Relaxed structures: AlB2Sb3

In AlB2Sb3, every Al atom was replaced by Sc or In. Each began in the structure of AlB2Sb3, and the atoms and the lattice relaxed within its symmetry.

AlB2Sb3 (P-6m2), unstable to distortion according to a learned potential, relaxed in PBE+D3(BJ) (VASP):
{"group": "P-6m2", "cell": {"a": 3.705, "c": 22.13}, "sites": [["Al", "2g", 0, 0, 0.2306], ["B", "1a", 0, 0, 0], ["B", "1b", 0, 0, 0.5], ["B", "2g", 0, 0, 0.3253], ["Sb", "1d", "1/3", "2/3", 0.5], ["Sb", "1e", "2/3", "1/3", 0], ["Sb", "2h", "1/3", "2/3", 0.1528], ["Sb", "2i", "2/3", "1/3", 0.3541]]}

ScB2Sb3 (P-6m2), unstable to distortion according to a learned potential, relaxed in PBE+D3(BJ) (VASP):
{"group": "P-6m2", "cell": {"a": 3.708, "c": 22.733}, "sites": [["B", "1a", 0, 0, 0], ["B", "1b", 0, 0, 0.5], ["B", "2g", 0, 0, 0.3292], ["Sb", "1d", "1/3", "2/3", 0.5], ["Sb", "1e", "2/3", "1/3", 0], ["Sb", "2h", "1/3", "2/3", 0.1389], ["Sb", "2i", "2/3", "1/3", 0.3477], ["Sc", "2g", 0, 0, 0.227]]}

ScB2Sb3 (P-6m2), held on the lattice of AlB2Sb3, relaxed in PBE+D3(BJ) (VASP):
{"group": "P-6m2", "cell": {"a": 3.705, "c": 22.124}, "sites": [["B", "1a", 0, 0, 0], ["B", "1b", 0, 0, 0.5], ["B", "2g", 0, 0, 0.3313], ["Sb", "1d", "1/3", "2/3", 0.5], ["Sb", "1e", "2/3", "1/3", 0], ["Sb", "2h", "1/3", "2/3", 0.1371], ["Sb", "2i", "2/3", "1/3", 0.349], ["Sc", "2g", 0, 0, 0.2269]]}
